Computed properties of Cs4H4TeS3 (Cm)

This crystal was derived from KHTe (P1) by replacing 75% of the Te by S in an ordered pattern, then replacing K by Cs.

Structure relaxed by PBEsol in our DFT code. Also run on that structure: the hybrid HSE06 (our DFT code).

Computing times, on virtual CPUs of a shared Intel Xeon server
Method | k-points | One run
PBEsol (our DFT code) | 5×4×4 | 2 min on 1 CPU
r2SCAN (our DFT code) | 5×4×4 | 1.9 min on 1 CPU
PBE0 (VASP) | 3×2×2 | not given
HSE06 (our DFT code) | 3×2×2 | 1.9 min on 1 CPU
One run is the wall time to compute the 12-atom cell from scratch, at fixed geometry with those k-points, plus any analysis of its bands, orbitals and charges, which differs between methods.

An atom moved by 0.8 Å as the cell relaxed, so its bonds may not be those that it was built with. The cell's proportions changed by 28% as it relaxed. Spin-orbit coupling is left out of the properties listed below, though the crystal holds Te. The formation energy's elemental references include the S8 molecule.

Property | Method and value
Band gap (eV) | PBEsol gives 1.33, HSE06 gives 2.31
Formation energy (eV/atom) | PBEsol gives −0.641
Volume per atom (Å³) | PBEsol gives 27.50
Bulk modulus (GPa) | PBEsol gives 15

In PBEsol the gap is indirect; the valence edge is mainly S p and Te p. r2SCAN in our DFT code disagrees on the volume per atom, giving 29.90 Å³. PBE0 typically makes a semiconductor's gap 0.5 eV too wide. The hybrid PBE0 in the program VASP disagrees on the band gap, giving 3.02 eV. The machine-learned potential MACE-MPA-0+D3(BJ) has no result, as it relaxes the crystal to another structure.

At 0 K, PBEsol finds a vibration that is very soft or unstable.

data_Cs4H4TeS3
_symmetry_space_group_name_H-M 'Cm'
_symmetry_Int_Tables_number 8
_cell_length_a 14.577
_cell_length_b 5.448
_cell_length_c 10.321
_cell_angle_alpha 90
_cell_angle_beta 126.37
_cell_angle_gamma 90
loop_
_atom_site_label
_atom_site_fract_x
_atom_site_fract_y
_atom_site_fract_z
H1 0.4913 0.4288 0.2934
H2 0.4849 0.0712 0.7833
Cs1 0.0121 0 0.0102
Cs2 0.4312 0 0.454
Cs3 0.2353 0 0.6188
Cs4 0.7383 0 0.0094
S1 0.4217 0 0.104
S2 0.8799 0 0.6127
S3 0.0572 0 0.721
Te1 0.6371 0 0.301